Trigonal Co3AsO7 from first principles

The starting structure is that of Fe3PO7 (R3m), with Fe replaced by Co, and P replaced by As.

Method
VASP relaxed the atoms and the lattice in PBE+U, with PBE PAW potentials (O, Co, As), a 520 eV cutoff, Gaussian smearing of 0.05 eV, U = 3.32 eV on Co d and 4×4×4 k-points along the computed cell's own vectors. r2SCAN was run once at that geometry, with no U, from the same starting spins. The spins are collinear and spin–orbit coupling is left out, so no moment has an orbital part. An atom's moment is the part within a sphere round it, so the atoms' moments needn't add up to the cell's. In a test, such moments on V to Ni lay typically 0.2 to 0.4 μB from measured ordered moments. In a test, a search of spin orders like the one below ended with antiparallel spins for three in four known antiferromagnets, and with parallel ones for seven in eight ferromagnets.

Computing times, on virtual CPUs of a shared server
Method | k-points | Work | Runs | Total CPU time
PBE+U (VASP) | 4×4×4 | 1 cell of 22 atoms, relaxed | 27 | 8 h
r2SCAN (VASP) | 4×4×4 | 1 cell of 22 atoms, fixed geometry | 1 | 31 min
A total includes any relaxation, mostly from another method's geometry, and further runs for band edges, spin states, other properties or references, whose cells and meshes can differ.

The PBE+U formation energy is against the pure elements, each relaxed by the same method but with no U on Co. It includes the fitted corrections of Wang et al. (2021) that the Materials Project uses: −0.687 eV for each O and −1.638 eV for each Co. In a test on known compounds, such values lay typically 0.05 eV per atom from measured enthalpies, and over 0.18 in one case of ten. It doesn't show whether the crystal is stable against other compounds.

Structure
The crystal is trigonal (R3m). Its 22-atom cell in JSON:
{"lattice_angstrom": [[4.0292, 2.3263, -4.6597], [0.0, 4.6526, 4.6597], [4.0292, -2.3263, 4.6597]], "species": ["O", "O", "O", "O", "O", "O", "O", "O", "O", "O", "O", "O", "O", "O", "Co", "Co", "Co", "Co", "Co", "Co", "As", "As"], "fractional": [[0.5924, 0.4076, 0.7639], [0.2361, 0.4076, 0.4076], [0.5924, 0.7639, 0.4076], [0.8859, 0.1141, 0.4893], [0.6248, 0.3752, 0.3752], [0.5107, 0.1141, 0.1141], [0.8859, 0.4893, 0.1141], [0.0924, 0.9076, 0.2639], [0.7361, 0.9076, 0.9076], [0.0924, 0.2639, 0.9076], [0.3859, 0.6141, 0.9893], [0.1248, 0.8752, 0.8752], [0.0107, 0.6141, 0.6141], [0.3859, 0.9893, 0.6141], [0.9574, 0.4321, 0.4321], [0.5679, 0.4321, 0.0426], [0.5679, 0.0426, 0.4321], [0.4574, 0.9321, 0.9321], [0.0679, 0.9321, 0.5426], [0.0679, 0.5426, 0.9321], [0.4976, 0.5024, 0.5024], [0.9976, 0.0024, 0.0024]]}

Spin moments in μB, in the same order of atoms:
PBE+U: 0.08 0.08 0.08 0.00 0.16 0.00 0.00 −0.08 −0.08 −0.08 0.00 −0.16 0.00 0.00 2.98 2.98 2.98 −2.98 −2.98 −2.98 0.04 −0.04
r2SCAN: 0.08 0.08 0.08 −0.03 0.17 −0.03 −0.03 −0.08 −0.08 −0.08 0.03 −0.17 0.03 0.03 2.90 2.90 2.90 −2.90 −2.90 −2.90 0.04 −0.04

Results
Net spin moment of the 22-atom cell: PBE+U gives 0.00 μB, r2SCAN gives 0.00 μB
Formation energy: PBE+U gives −1.346 eV/atom
Volume: PBE+U gives 11.91 Å³ per atom

In PBE+U the state given has antiparallel spins that cancel, and a gap at the computed k-points. Its spins started with sizes of 4 μB on Co. The cell was doubled to hold this order. The crystal was first relaxed from a start with parallel spins, and two other patterns of signs were then tried at that geometry. The lower lay 215 meV per atom of Co below the first state, so it was relaxed in its turn and is the one given. The first had parallel spins, with a net moment of 24.00 μB for this cell. An order that wasn't tried may lie lower. The same was done from low starting moments on Co, which ended 93 meV per atom higher, with up to 1.7 μB on Co. The relaxation kept the symmetry of the atoms and their starting spins. Any distortions of under 0.02 Å were then averaged out.